Crystal record: Ti2PtPdIn2 (P-6m2)

The starting structure is a calculated one from the Open Quantum Materials Database.

Our DFT code relaxed the cell in r2SCAN, with our DFT code's soft PAW datasets, plane waves to 500 eV, Gaussian smearing of 0.1 eV. A copy was also relaxed with the hybrid HSE06 (our DFT code).

Computing times, on virtual CPUs of a shared AMD EPYC server
Method | k-points | One run
r2SCAN (our DFT code) | 9×9×7 | 59 s on 1 CPU
rSCAN (VASP) | 9×9×7 | not given
HSE06 (our DFT code) | 7×7×6 | 83 s on 4 CPUs
One run is the wall time to compute the 6-atom cell from scratch, at fixed geometry with those k-points, plus any analysis of its bands, orbitals and charges, which differs between methods.

The plasma energy is the unscreened one, from the bands' slopes on the Fermi surface, which was sampled on a fine grid of its own, and not on the k-mesh. It is not the plasmon's energy, which is shifted by transitions between bands. Among metals that have been measured, Drude fits to optical data mostly come within 10% of such values for simple and noble metals. They are up to about 40% lower for transition metals and their compounds, and lower still for strongly correlated ones. The mean over directions is a root mean square, and can be far from the value in any one direction: here the values in the basal plane and along c differ by a factor of up to 2.2. Spin-orbit coupling can matter with Pt: in tests on metals with 5d elements, it lowered the plasma energy by 5% typically and 17% at most. The product ρλ of resistivity and mean free path follows from the Fermi surface alone, which was sampled on a fine grid of its own, and not on the k-mesh. It assumes one mean free path λ for all electrons, and gives neither ρ nor λ by itself. The smaller it is, the less resistivity a thin film's or wire's surfaces add. As a guide to real films it is rough: among metals that have been measured, fits to resistivity against thickness match it for some, and are larger for most, at times tenfold. The mean over directions is a harmonic one, and can be far from the value in any one direction: here the values in the basal plane and along c differ by a factor of up to 4.3. Spin-orbit coupling can matter with Pt: in tests on W and Pt, it raised ρλ by 10 to 25%. HSE06 tends to make a metal's bands too wide and its moments too large, so a GGA is often nearer to measurement.

data_Ti2PtPdIn2
_symmetry_space_group_name_H-M 'P-6m2'
_symmetry_Int_Tables_number 187
_cell_length_a 4.627
_cell_length_b 4.627
_cell_length_c 5.593
_cell_angle_alpha 90
_cell_angle_beta 90
_cell_angle_gamma 120
loop_
_atom_site_label
_atom_site_fract_x
_atom_site_fract_y
_atom_site_fract_z
Ti1 0 0 0.252
Pd1 0.3333 0.6667 0
In1 0.3333 0.6667 0.5
In2 0.6667 0.3333 0
Pt1 0.6667 0.3333 0.5

Formation energy (eV/atom): r2SCAN gives −0.578, HSE06 gives −0.617
Volume per atom (Å³): r2SCAN gives 17.28, HSE06 gives 17.19
Drude plasma energy (mean over directions), in eV: r2SCAN gives 4.72
Resistivity times mean free path, ρλ (mean over directions), in 10⁻¹⁶ Ω m²: r2SCAN gives 11.1

It has no band gap in r2SCAN, and the states at the Fermi level are mainly Ti d. It has none in HSE06 either. Local-orbital vdW-DF in the program SIESTA disagrees on the volume per atom, giving 18.62 Å³.

At 0 K, PBEsol in our DFT code finds an imaginary vibration in a supercell of 108 atoms, which may only come from too few k-points, though PBEsol in the program VASP finds no imaginary vibration at the zone centre.